Relaxed structures: PtTe

One point defect at a time was put into PtTe: Te vacancy; Pt interstitial; N interstitial. The perfect cell has 28 atoms. Its lattice was held, and the atoms relaxed.

PtTe (R-3m), relaxed in PBEsol (Quantum ESPRESSO):
{"group": "R-3m", "cell": {"a": 3.977, "c": 19.72}, "sites": [["Pt", "6c", 0, 0, 0.3692], ["Te", "6c", 0, 0, 0.0993]]}

A neutral Te vacancy in PtTe (R-3m), 28-atom cell, relaxed in PBEsol (Quantum ESPRESSO):
{"group": "R3", "cell": {"a": 10.521, "c": 19.72}, "sites": [["Pt", "3a", 0, 0, 0.0597], ["Pt", "3a", 0, 0, 0.7969], ["Pt", "9b", 0.0437, 0.2378, 0.7253], ["Pt", "9b", 0.0456, 0.234, 0.4617], ["Pt", "9b", 0.1354, 0.7147, 0.0621], ["Pt", "9b", 0.15, 0.7219, 0.7991], ["Te", "3a", 0, 0, 0.3411], ["Te", "9b", 0.0489, 0.2367, 0.9943], ["Te", "9b", 0.057, 0.2466, 0.1944], ["Te", "9b", 0.1385, 0.7048, 0.3286], ["Te", "9b", 0.1433, 0.7194, 0.5262]]}

A neutral Pt interstitial in PtTe (R-3m), 28-atom cell, relaxed in PBEsol (Quantum ESPRESSO):
{"group": "R-3", "cell": {"a": 10.521, "c": 19.72}, "sites": [["Pt", "3b", 0, 0, 0.5], ["Pt", "6c", 0, 0, 0.3632], ["Pt", "18f", 0.039, 0.2359, 0.0352], ["Pt", "18f", 0.0499, 0.2383, 0.2955], ["Te", "6c", 0, 0, 0.0985], ["Te", "18f", 0.0485, 0.2368, 0.7697], ["Te", "18f", 0.0531, 0.2461, 0.5709]]}

A neutral N interstitial in PtTe (R-3m), 28-atom cell, relaxed in PBEsol (Quantum ESPRESSO):
29
Lattice="-1.9883 5.7399 -6.5733 -5.965 1.148 6.5733 3.9767 4.5919 6.5733" pbc="T T T"
Te -2.009 5.712 -4.64
Te -3.977 6.888 -2.054
Te -2.008 3.44 -2.003
Te 0.047 6.82 -2.042
Pt -3.991 4.592 -0.78
Pt -1.982 8.023 -0.779
Pt 0.008 4.544 -0.723
Pt -6.019 5.681 0.634
Pt -1.91 5.722 0.634
Pt 0.015 2.255 0.666
Pt -0.043 9.191 0.666
Te -3.976 6.888 1.604
Te -1.954 3.44 1.933
Te 0.014 6.911 1.93
N -3.977 6.888 3.626
Te -3.941 4.668 4.53
Te -2.072 8.029 4.53
Te 0.013 4.576 4.571
Pt -3.969 2.308 5.793
Pt 1.988 5.74 5.824
Pt -1.951 5.77 5.85
Pt -4.022 9.201 5.851
Pt -2.012 3.52 7.208
Pt -3.977 6.888 7.247
Pt 0.028 6.921 7.239
Te -4.004 4.593 8.503
Te -0.014 4.624 8.507
Te -1.975 8.012 8.503
Te -1.981 5.759 11.144
